Relaxed structures: Mg2Zn2STe3

Biaxial strain was applied to Mg2Zn2STe3 in the (001) plane. Positive strain is tensile. Indices refer to the conventional cell of the ordered crystal (Pm). The atoms and the rest of the lattice relaxed, so that the only stress is the imposed one.

Mg2Zn2STe3 (Pm), -0.8% biaxial strain in the (001) plane, relaxed in PBEsol (VASP):
{"group": "Pm", "cell": {"a": 7.303, "b": 4.238, "c": 7.537, "beta": 108.59}, "sites": [["Mg", "1a", 0.9985, 0, 0.9963], ["Mg", "1b", 0.5181, 0.5, 0.0424], ["S", "1b", 0.6292, 0.5, 0.3914], ["Te", "1a", 0.1261, 0, 0.3784], ["Te", "1a", 0.612, 0, 0.8585], ["Te", "1b", 0.1282, 0.5, 0.8534], ["Zn", "1a", 0.5135, 0, 0.4907], ["Zn", "1b", 0.9744, 0.5, 0.4888]]}

Mg2Zn2STe3 (Pm), +0.8% biaxial strain in the (001) plane, relaxed in PBEsol (VASP):
{"group": "Pm", "cell": {"a": 7.421, "b": 4.306, "c": 7.478, "beta": 109.09}, "sites": [["Mg", "1a", 0.9986, 0, 0.9946], ["Mg", "1b", 0.5167, 0.5, 0.0392], ["S", "1b", 0.63, 0.5, 0.3917], ["Te", "1a", 0.1264, 0, 0.3811], ["Te", "1a", 0.6145, 0, 0.8612], ["Te", "1b", 0.1279, 0.5, 0.8564], ["Zn", "1a", 0.5126, 0, 0.4894], ["Zn", "1b", 0.9734, 0.5, 0.4865]]}

Mg2Zn2STe3 (Pm), +1.6% biaxial strain in the (001) plane, relaxed in PBEsol (VASP):
{"group": "Pm", "cell": {"a": 7.449, "b": 4.34, "c": 7.48, "beta": 109.35}, "sites": [["Mg", "1a", 0.9938, 0, 0.9987], ["Mg", "1b", 0.0374, 0.5, 0.5161], ["S", "1b", 0.3916, 0.5, 0.6304], ["Te", "1a", 0.3826, 0, 0.1265], ["Te", "1a", 0.8624, 0, 0.6158], ["Te", "1b", 0.858, 0.5, 0.1278], ["Zn", "1a", 0.4886, 0, 0.512], ["Zn", "1b", 0.4856, 0.5, 0.9728]]}

Mg2Zn2STe3 (Pm), +1.6% biaxial strain in the (001) plane, other dimensions held, relaxed in PBEsol (VASP):
{"group": "Pm", "cell": {"a": 7.48, "b": 4.34, "c": 7.52, "beta": 109.12}, "sites": [["Mg", "1a", 0.9989, 0, 0.9949], ["Mg", "1b", 0.5159, 0.5, 0.0376], ["S", "1b", 0.6303, 0.5, 0.3906], ["Te", "1a", 0.1263, 0, 0.3817], ["Te", "1a", 0.6155, 0, 0.8615], ["Te", "1b", 0.1271, 0.5, 0.8569], ["Zn", "1a", 0.5125, 0, 0.4899], ["Zn", "1b", 0.9735, 0.5, 0.4869]]}
